Tetragonal Hf4NbN5 from first principles

The starting structure is a calculated one from the Alexandria database (agm006132274).

How was it computed?
Our DFT code relaxed the cell in r2SCAN, with our DFT code's soft PAW datasets, plane waves to 500 eV, Gaussian smearing of 0.1 eV. A copy was also relaxed with PBEsol (our DFT code) and the machine-learned potential SevenNet-l3i5.

Computing times, on virtual CPUs of a shared AMD EPYC server
Method | k-points | One run
r2SCAN (our DFT code) | 8×8×8 | 87 s on 1 CPU
r2SCAN (VASP) | 8×8×8 | not given
PBEsol (our DFT code) | 8×8×8 | 50 s on 1 CPU
HSE06 (our DFT code) | 8×8×8 | 61 s on 12 CPUs
SevenNet-l3i5 | n/a | under 1 s on 1 CPU
One run is the wall time to compute the 10-atom cell from scratch, at fixed geometry with those k-points, plus any analysis of its bands, orbitals and charges, which differs between methods.

The density of states is a broadened average over interpolated bands, and can be 20% or more from the value at the Fermi level itself.

Where are the atoms?
Tetragonal, I4/m (No. 87), with a = 7.128 Å, c = 4.506 Å
N 2b (0, 0, 1/2), 8h (0.309, 0.102, 0)
Nb 2a (0, 0, 0)
Hf 8h (0.200, 0.392, 0)

What does the calculation predict?
Property | r2SCAN | PBEsol | SevenNet-l3i5
Formation energy (eV/atom) | −1.755 | −1.750 | −1.647
Volume per atom (Å³) | 11.45 | 11.24 | 11.54
Bulk modulus (GPa) | n/a | 291 | 280
Density of states at E_F (states/eV per atom) | 0.24 | 0.26 | n/a
Shear modulus (GPa) | n/a | 170 | 105
Debye temperature from elasticity (K) | n/a | 534 | 427
Highest phonon at Γ (cm⁻¹) | n/a | 568 | 499

It has no band gap in r2SCAN, and the states at the Fermi level are mainly Hf d and Nb d. It has none in HSE06 either.

What is known of its stability?
At 0 K, PBEsol finds no imaginary vibration at the zone centre.